Crystal record: Sr5Cu (P4/mmm)

Sr5Cu was derived from Sr5Ag (P4/mmm) by replacing Ag by Cu.

The geometry is from r2SCAN (our DFT code, 500 eV cutoff) under symmetry constraints. Values from the hybrid HSE06 (our DFT code), PBEsol (our DFT code) and the machine-learned potential SevenNet-0 follow a separate relaxation.

Computing times, on virtual CPUs of a shared AMD EPYC server
Method | k-points | One run
r2SCAN (our DFT code) | 10×10×3 | 56 s on 1 CPU
r2SCAN (VASP) | 10×10×3 | not given
PBEsol (our DFT code) | 10×10×3 | 34 s on 1 CPU
r2SCAN+D3(BJ)-ATM (our DFT code) | 10×10×3 | 35 s on 1 CPU
HSE06 (our DFT code) | 8×8×3 | 53 s on 6 CPUs
SevenNet-0 | n/a | under 1 s on 1 CPU
One run is the wall time to compute the 6-atom cell from scratch, at fixed geometry with those k-points, plus any analysis of its bands, orbitals and charges, which differs between methods.

HSE06 tends to make a metal's bands too wide and its moments too large, so a GGA is often nearer to measurement. The density of states is a broadened average over interpolated bands, and can be 20% or more from the value at the Fermi level itself.

Formation energy (eV/atom): r2SCAN gives 0.053, HSE06 gives 0.041, PBEsol gives 0.047, SevenNet-0 gives 0.022
Volume per atom (Å³): r2SCAN gives 45.04, HSE06 gives 46.50, PBEsol gives 41.87, SevenNet-0 gives 43.98
Bulk modulus (GPa): PBEsol gives 16, SevenNet-0 gives 14
Density of states at E_F (states/eV per atom): r2SCAN gives 1.06, HSE06 gives 0.99, PBEsol gives 0.97
Shear modulus (GPa): PBEsol gives 9, SevenNet-0 gives 5
Debye temperature from elasticity (K): PBEsol gives 157, SevenNet-0 gives 118
Highest phonon at Γ (cm⁻¹): HSE06 gives 108, PBEsol gives 123, SevenNet-0 gives 105

It has no band gap in r2SCAN, and the states at the Fermi level are mainly Sr d and Sr p. It has none in HSE06 either. Local-orbital LDA in the program SIESTA disagrees on the volume per atom, giving 37.73 Å³.

At 0 K, PBEsol finds no imaginary vibration at the zone centre, though SevenNet-0 finds it unstable, with imaginary vibration in a supercell of 24 atoms (down to 28i cm⁻¹). In r2SCAN it is unstable against its elements.

The crystal is tetragonal, P4/mmm (No. 123), with a = 3.995 Å, c = 16.930 Å. Its sites are Sr 1a (0, 0, 0), 2g (0, 0, 0.3942), 2h (1/2, 1/2, 0.1962); Cu 1d (1/2, 1/2, 1/2).